Relaxed structures: TlGaTe2

A uniaxial stress strained TlGaTe2 along [001]. Positive strain is tensile. The atoms and the rest of the lattice relaxed, so that the only stress is the imposed one.

TlGaTe2 (I4/mcm), relaxed in r2SCAN (GPAW):
{"group": "I4/mcm", "cell": {"a": 8.572, "c": 6.864}, "sites": [["Ga", "4b", 0, 0.5, 0.25], ["Te", "8h", 0.1666, 0.3334, 0], ["Tl", "4a", 0, 0, 0.25]]}

TlGaTe2 (I4/mcm), relaxed in LDA (SIESTA):
{"group": "I4/mcm", "cell": {"a": 8.291, "c": 6.733}, "sites": [["Ga", "4b", 0, 0.5, 0.25], ["Te", "8h", 0.175, 0.325, 0], ["Tl", "4a", 0, 0, 0.25]]}

TlGaTe2 (I4/mcm), -1.5% uniaxial strain along [001], relaxed in PBEsol (VASP):
{"group": "I4/mcm", "cell": {"a": 8.384, "c": 6.664}, "sites": [["Ga", "4b", 0, 0.5, 0.25], ["Te", "8h", 0.1739, 0.3261, 0], ["Tl", "4a", 0, 0, 0.25]]}

TlGaTe2 (I4/mcm), -1.5% uniaxial strain along [001], relaxed in PBE (GPAW):
{"group": "I4/mcm", "cell": {"a": 8.663, "c": 6.81}, "sites": [["Ga", "4b", 0, 0.5, 0.25], ["Te", "8h", 0.1688, 0.3312, 0], ["Tl", "4a", 0, 0, 0.25]]}

TlGaTe2 (I4/mcm), -3% uniaxial strain along [001], relaxed in PBEsol (VASP):
{"group": "I4/mcm", "cell": {"a": 8.425, "c": 6.563}, "sites": [["Ga", "4b", 0, 0.5, 0.25], ["Te", "8h", 0.1743, 0.3257, 0], ["Tl", "4a", 0, 0, 0.25]]}

TlGaTe2 (I4/mcm), -3% uniaxial strain along [001], relaxed in PBE (GPAW):
{"group": "I4/mcm", "cell": {"a": 8.702, "c": 6.706}, "sites": [["Ga", "4b", 0, 0.5, 0.25], ["Te", "8h", 0.1692, 0.3308, 0], ["Tl", "4a", 0, 0, 0.25]]}

TlGaTe2 (I4/mcm), -4.5% uniaxial strain along [001], relaxed in PBEsol (VASP):
{"group": "I4/mcm", "cell": {"a": 8.469, "c": 6.461}, "sites": [["Ga", "4b", 0, 0.5, 0.25], ["Te", "8h", 0.1746, 0.3254, 0], ["Tl", "4a", 0, 0, 0.25]]}

TlGaTe2 (I4/mcm), -4.5% uniaxial strain along [001], relaxed in PBE (GPAW):
{"group": "I4/mcm", "cell": {"a": 8.742, "c": 6.602}, "sites": [["Ga", "4b", 0, 0.5, 0.25], ["Te", "8h", 0.1697, 0.3303, 0], ["Tl", "4a", 0, 0, 0.25]]}

TlGaTe2 (I4/mcm), -4.5% uniaxial strain along [001], relaxed in r2SCAN (GPAW):
{"group": "I4/mcm", "cell": {"a": 8.684, "c": 6.555}, "sites": [["Ga", "4b", 0, 0.5, 0.25], ["Te", "8h", 0.168, 0.332, 0], ["Tl", "4a", 0, 0, 0.25]]}

TlGaTe2 (I4/mcm), -4.5% uniaxial strain along [001], relaxed in LDA (SIESTA):
{"group": "I4/mcm", "cell": {"a": 8.416, "c": 6.429}, "sites": [["Ga", "4b", 0, 0.5, 0.25], ["Te", "8h", 0.1759, 0.3241, 0], ["Tl", "4a", 0, 0, 0.25]]}

TlGaTe2 (I4/mcm), -4.5% uniaxial strain along [001], other dimensions held, relaxed in PBEsol (VASP):
{"group": "I4/mcm", "cell": {"a": 8.348, "c": 6.461}, "sites": [["Ga", "4b", 0, 0.5, 0.25], ["Te", "8h", 0.1766, 0.3234, 0], ["Tl", "4a", 0, 0, 0.25]]}

TlGaTe2 (I4/mcm), -4.5% uniaxial strain along [001], other dimensions held, relaxed in PBE (GPAW):
{"group": "I4/mcm", "cell": {"a": 8.63, "c": 6.602}, "sites": [["Ga", "4b", 0, 0.5, 0.25], ["Te", "8h", 0.1715, 0.3285, 0], ["Tl", "4a", 0, 0, 0.25]]}
